Relaxed structures: InAl4P2As3

In InAl4P2As3, every As atom was replaced by N or Sb. Each began in the structure of InAl4P2As3, and the atoms and the lattice relaxed within its symmetry.

InAl4P2As3 (R3m), relaxed in r2SCAN:
{"group": "R3m", "cell": {"a": 4.012, "c": 49.354}, "sites": [["Al", "3a", 0, 0, 0.0025], ["Al", "3a", 0, 0, 0.1983], ["Al", "3a", 0, 0, 0.4022], ["Al", "3a", 0, 0, 0.7985], ["As", "3a", 0, 0, 0.1485], ["As", "3a", 0, 0, 0.3524], ["As", "3a", 0, 0, 0.9531], ["In", "3a", 0, 0, 0.598], ["P", "3a", 0, 0, 0.5462], ["P", "3a", 0, 0, 0.7503]]}

InAl4P2As3 (R3m), relaxed in r2SCAN+D3(BJ)-ATM:
{"group": "R3m", "cell": {"a": 3.997, "c": 49.185}, "sites": [["Al", "3a", 0, 0, 0.2015], ["Al", "3a", 0, 0, 0.5978], ["Al", "3a", 0, 0, 0.8017], ["Al", "3a", 0, 0, 0.9975], ["As", "3a", 0, 0, 0.0469], ["As", "3a", 0, 0, 0.6476], ["As", "3a", 0, 0, 0.8515], ["In", "3a", 0, 0, 0.402], ["P", "3a", 0, 0, 0.2497], ["P", "3a", 0, 0, 0.4538]]}

InAl4P2N3 (R3m), relaxed in PBEsol:
{"group": "R3m", "cell": {"a": 3.468, "c": 43.225}, "sites": [["Al", "3a", 0, 0, 0.1968], ["Al", "3a", 0, 0, 0.6087], ["Al", "3a", 0, 0, 0.8076], ["Al", "3a", 0, 0, 0.998], ["In", "3a", 0, 0, 0.3924], ["N", "3a", 0, 0, 0.0411], ["N", "3a", 0, 0, 0.6524], ["N", "3a", 0, 0, 0.8515], ["P", "3a", 0, 0, 0.251], ["P", "3a", 0, 0, 0.4504]]}

InAl4P2N3 (R3m), relaxed in r2SCAN+D3(BJ)-ATM:
{"group": "R3m", "cell": {"a": 3.465, "c": 43.087}, "sites": [["Al", "3a", 0, 0, 0.002], ["Al", "3a", 0, 0, 0.1924], ["Al", "3a", 0, 0, 0.3915], ["Al", "3a", 0, 0, 0.8029], ["In", "3a", 0, 0, 0.6075], ["N", "3a", 0, 0, 0.1485], ["N", "3a", 0, 0, 0.3478], ["N", "3a", 0, 0, 0.959], ["P", "3a", 0, 0, 0.5493], ["P", "3a", 0, 0, 0.7489]]}

InAl4P2Sb3 (R3m), relaxed in PBEsol:
{"group": "R3m", "cell": {"a": 4.197, "c": 51.98}, "sites": [["Al", "3a", 0, 0, 0.2033], ["Al", "3a", 0, 0, 0.5945], ["Al", "3a", 0, 0, 0.7999], ["Al", "3a", 0, 0, 0.9978], ["In", "3a", 0, 0, 0.4056], ["P", "3a", 0, 0, 0.249], ["P", "3a", 0, 0, 0.4545], ["Sb", "3a", 0, 0, 0.0486], ["Sb", "3a", 0, 0, 0.6458], ["Sb", "3a", 0, 0, 0.8511]]}

InAl4P2Sb3 (R3m), relaxed in r2SCAN+D3(BJ)-ATM:
{"group": "R3m", "cell": {"a": 4.195, "c": 51.965}, "sites": [["Al", "3a", 0, 0, 0.0021], ["Al", "3a", 0, 0, 0.2], ["Al", "3a", 0, 0, 0.4052], ["Al", "3a", 0, 0, 0.7967], ["In", "3a", 0, 0, 0.5947], ["P", "3a", 0, 0, 0.5456], ["P", "3a", 0, 0, 0.7511], ["Sb", "3a", 0, 0, 0.1489], ["Sb", "3a", 0, 0, 0.3541], ["Sb", "3a", 0, 0, 0.9515]]}

InAl4P2Sb3 (R3m), held on the lattice of InAl4P2As3, relaxed in r2SCAN:
{"group": "R3m", "cell": {"a": 4.012, "c": 49.349}, "sites": [["Al", "3a", 0, 0, 0.0027], ["Al", "3a", 0, 0, 0.2004], ["Al", "3a", 0, 0, 0.4064], ["Al", "3a", 0, 0, 0.7964], ["In", "3a", 0, 0, 0.5936], ["P", "3a", 0, 0, 0.5443], ["P", "3a", 0, 0, 0.7503], ["Sb", "3a", 0, 0, 0.1491], ["Sb", "3a", 0, 0, 0.3549], ["Sb", "3a", 0, 0, 0.9519]]}

InAl4P2Sb3 (R3m), held on the lattice of InAl4P2As3, relaxed in PBEsol:
{"group": "R3m", "cell": {"a": 4.006, "c": 49.24}, "sites": [["Al", "3a", 0, 0, 0.2037], ["Al", "3a", 0, 0, 0.5931], ["Al", "3a", 0, 0, 0.7996], ["Al", "3a", 0, 0, 0.9972], ["In", "3a", 0, 0, 0.4068], ["P", "3a", 0, 0, 0.25], ["P", "3a", 0, 0, 0.4561], ["Sb", "3a", 0, 0, 0.0481], ["Sb", "3a", 0, 0, 0.6447], ["Sb", "3a", 0, 0, 0.8509]]}

InAl4P2Sb3 (R3m), held on the lattice of InAl4P2As3, relaxed in r2SCAN+D3(BJ)-ATM:
{"group": "R3m", "cell": {"a": 3.998, "c": 49.178}, "sites": [["Al", "3a", 0, 0, 0.2036], ["Al", "3a", 0, 0, 0.5935], ["Al", "3a", 0, 0, 0.7996], ["Al", "3a", 0, 0, 0.9973], ["In", "3a", 0, 0, 0.4065], ["P", "3a", 0, 0, 0.2498], ["P", "3a", 0, 0, 0.4559], ["Sb", "3a", 0, 0, 0.048], ["Sb", "3a", 0, 0, 0.6449], ["Sb", "3a", 0, 0, 0.8509]]}
